Relaxed structures: EuScAl8

A uniaxial stress strained EuScAl8 along [010]. Positive strain is tensile. Indices refer to the conventional cell of the ordered crystal (C2/m). The atoms and the rest of the lattice relaxed, so that the only stress is the imposed one.

EuScAl8 (C2/m), -0.75% uniaxial strain along [010], spin-polarized, relaxed in LDA (VASP):
{"group": "C2/m", "cell": {"a": 12.061, "b": 4.215, "c": 7.858, "beta": 108.89}, "sites": [["Al", "4i", 0.0948, 0.5, 0.827], ["Al", "4i", 0.1212, 0.5, 0.2909], ["Al", "4i", 0.2252, 0, 0.8756], ["Al", "4i", 0.2411, 0.5, 0.6366], ["Eu", "2c", 0, 0, 0.5], ["Sc", "2a", 0, 0, 0]]}

EuScAl8 (C2/m), -1.5% uniaxial strain along [010], spin-polarized, relaxed in LDA (VASP):
{"group": "C2/m", "cell": {"a": 12.085, "b": 4.184, "c": 7.89, "beta": 108.88}, "sites": [["Al", "4i", 0.0951, 0.5, 0.8258], ["Al", "4i", 0.1203, 0.5, 0.2913], ["Al", "4i", 0.227, 0, 0.8756], ["Al", "4i", 0.2405, 0.5, 0.635], ["Eu", "2c", 0, 0, 0.5], ["Sc", "2a", 0, 0, 0]]}

EuScAl8 (C2/m), -2.25% uniaxial strain along [010], spin-polarized, relaxed in LDA (VASP):
{"group": "C2/m", "cell": {"a": 12.104, "b": 4.152, "c": 7.926, "beta": 108.87}, "sites": [["Al", "4i", 0.0955, 0.5, 0.8246], ["Al", "4i", 0.1194, 0.5, 0.2918], ["Al", "4i", 0.229, 0, 0.8757], ["Al", "4i", 0.24, 0.5, 0.6335], ["Eu", "2c", 0, 0, 0.5], ["Sc", "2a", 0, 0, 0]]}

EuScAl8 (C2/m), -2.25% uniaxial strain along [010], other dimensions held, spin-polarized, relaxed in LDA (VASP):
{"group": "C2/m", "cell": {"a": 12.037, "b": 4.152, "c": 7.828, "beta": 108.91}, "sites": [["Al", "4i", 0.0952, 0.5, 0.8253], ["Al", "4i", 0.1197, 0.5, 0.2907], ["Al", "4i", 0.2272, 0, 0.8754], ["Al", "4i", 0.2408, 0.5, 0.6346], ["Eu", "2c", 0, 0, 0.5], ["Sc", "2a", 0, 0, 0]]}
